Ga3Sc2AlPN5 (P3)

Ga3Sc2AlPN5 was built from GaAlN2 (P3m1; itself made from AlN by substitution) by replacing 66.7% of the Al by Sc in an ordered pattern, then replacing 16.7% of the N by P in an ordered pattern.

Structure relaxed by PBEsol in the program Quantum ESPRESSO. Also run on that structure: r2SCAN+rVV10 (VASP). Relaxed separately: the machine-learned potential MACE-MPA-0.

Computing times, on virtual CPUs of a shared server
Method | k-points | One run
PBEsol (Quantum ESPRESSO) | 5×5×5 | 2.8 min on 6 CPUs
r2SCAN+rVV10 (VASP) | 5×5×5 | not given
MACE-MPA-0 | n/a | under 1 s on 1 CPU
One run is the wall time to compute the 12-atom cell from scratch, at fixed geometry with those k-points, plus any analysis of its bands, orbitals and charges, which differs between methods.

The formation energy's elemental references include orthorhombic P.

Trigonal, P3 (No. 143), with a = 5.869 Å, c = 5.325 Å
P 1c (2/3, 1/3, 0.883)
N 1a (0, 0, 0.872), 1b (1/3, 2/3, 0.908), 3d (0.2942, 0.3127, 0.384)
Sc 1c (2/3, 1/3, 0.391), 1b (1/3, 2/3, 0.511)
Al 1a (0, 0, 0.507)
Ga 3d (0.2817, 0.3265, 0.018)

Al has 4 N at 1.90 to 1.94 Å; Ga has 3 N at 1.95 to 1.96 and 1 P at 2.35 Å.

At 0 K, MACE-MPA-0 finds no imaginary vibration in a supercell of 24 atoms. Its PBEsol energy of mixing from Ga3Sc2AlN6 and Ga3Sc2AlP6 in the P31m structure is −33 meV/atom.

Property | Method and value
Band gap (eV) | PBEsol gives 2.30, r2SCAN+rVV10 gives 2.74
Formation energy (eV/atom) | PBEsol gives −1.052, MACE-MPA-0 gives −0.951
Volume per atom (Å³) | PBEsol gives 13.24, MACE-MPA-0 gives 13.55
Bulk modulus (GPa) | MACE-MPA-0 gives 102

In PBEsol the gap is direct in this ordered cell; the valence edge is mainly P p and N p; the conduction edge is mainly Sc d.